Relaxed structures: MnFe2Al3

Hydrostatic pressure was applied to MnFe2Al3. The atoms and the lattice relaxed at each pressure.

MnFe2Al3 (Cmmm), spin-polarized, relaxed in PBEsol (VASP):
{"group": "Cmmm", "cell": {"a": 4.019, "b": 12.146, "c": 2.919}, "sites": [["Al", "2c", 0, 0.5, 0.5], ["Al", "4j", 0, 0.1742, 0.5], ["Fe", "4i", 0, 0.3391, 0], ["Mn", "2a", 0, 0, 0]]}

MnFe2Al3 (Cmmm), spin-polarized, relaxed in WC (GPAW):
{"group": "Cmmm", "cell": {"a": 4.043, "b": 12.195, "c": 2.917}, "sites": [["Al", "2c", 0, 0.5, 0.5], ["Al", "4j", 0, 0.1734, 0.5], ["Fe", "4i", 0, 0.3383, 0], ["Mn", "2a", 0, 0, 0]]}

MnFe2Al3 (Cmmm), spin-polarized, relaxed in OFR2 (VASP):
{"group": "Cmmm", "cell": {"a": 4.017, "b": 12.161, "c": 2.922}, "sites": [["Al", "2c", 0, 0.5, 0.5], ["Al", "4j", 0, 0.1758, 0.5], ["Fe", "4i", 0, 0.3399, 0], ["Mn", "2a", 0, 0, 0]]}

MnFe2Al3 (Cmmm), at 2 GPa, spin-polarized, relaxed in PBEsol (VASP):
{"group": "Cmmm", "cell": {"a": 4.006, "b": 12.101, "c": 2.906}, "sites": [["Al", "2c", 0, 0.5, 0.5], ["Al", "4j", 0, 0.174, 0.5], ["Fe", "4i", 0, 0.3389, 0], ["Mn", "2a", 0, 0, 0]]}

MnFe2Al3 (Cmmm), at 2 GPa, spin-polarized, relaxed in WC (GPAW):
{"group": "Cmmm", "cell": {"a": 4.029, "b": 12.15, "c": 2.904}, "sites": [["Al", "2c", 0, 0.5, 0.5], ["Al", "4j", 0, 0.1732, 0.5], ["Fe", "4i", 0, 0.3381, 0], ["Mn", "2a", 0, 0, 0]]}

MnFe2Al3 (Cmmm), at 4 GPa, spin-polarized, relaxed in PBEsol (VASP):
{"group": "Cmmm", "cell": {"a": 3.993, "b": 12.058, "c": 2.895}, "sites": [["Al", "2c", 0, 0.5, 0.5], ["Al", "4j", 0, 0.1738, 0.5], ["Fe", "4i", 0, 0.3388, 0], ["Mn", "2a", 0, 0, 0]]}

MnFe2Al3 (Cmmm), at 4 GPa, spin-polarized, relaxed in WC (GPAW):
{"group": "Cmmm", "cell": {"a": 4.016, "b": 12.107, "c": 2.893}, "sites": [["Al", "2c", 0, 0.5, 0.5], ["Al", "4j", 0, 0.1731, 0.5], ["Fe", "4i", 0, 0.338, 0], ["Mn", "2a", 0, 0, 0]]}

MnFe2Al3 (Cmmm), at 6 GPa, spin-polarized, relaxed in PBEsol (VASP):
{"group": "Cmmm", "cell": {"a": 3.981, "b": 12.017, "c": 2.883}, "sites": [["Al", "2c", 0, 0.5, 0.5], ["Al", "4j", 0, 0.1736, 0.5], ["Fe", "4i", 0, 0.3386, 0], ["Mn", "2a", 0, 0, 0]]}

MnFe2Al3 (Cmmm), at 6 GPa, spin-polarized, relaxed in WC (GPAW):
{"group": "Cmmm", "cell": {"a": 4.003, "b": 12.066, "c": 2.883}, "sites": [["Al", "2c", 0, 0.5, 0.5], ["Al", "4j", 0, 0.1729, 0.5], ["Fe", "4i", 0, 0.3379, 0], ["Mn", "2a", 0, 0, 0]]}

MnFe2Al3 (Cmmm), at 8 GPa, spin-polarized, relaxed in PBEsol (VASP):
{"group": "Cmmm", "cell": {"a": 3.969, "b": 11.98, "c": 2.872}, "sites": [["Al", "2c", 0, 0.5, 0.5], ["Al", "4j", 0, 0.1735, 0.5], ["Fe", "4i", 0, 0.3385, 0], ["Mn", "2a", 0, 0, 0]]}

MnFe2Al3 (Cmmm), at 8 GPa, spin-polarized, relaxed in WC (GPAW):
{"group": "Cmmm", "cell": {"a": 3.991, "b": 12.027, "c": 2.872}, "sites": [["Al", "2c", 0, 0.5, 0.5], ["Al", "4j", 0, 0.1728, 0.5], ["Fe", "4i", 0, 0.3378, 0], ["Mn", "2a", 0, 0, 0]]}

MnFe2Al3 (Cmmm), at 8 GPa, spin-polarized, relaxed in OFR2 (VASP):
{"group": "Cmmm", "cell": {"a": 3.964, "b": 11.993, "c": 2.879}, "sites": [["Al", "2c", 0, 0.5, 0.5], ["Al", "4j", 0, 0.1752, 0.5], ["Fe", "4i", 0, 0.3395, 0], ["Mn", "2a", 0, 0, 0]]}
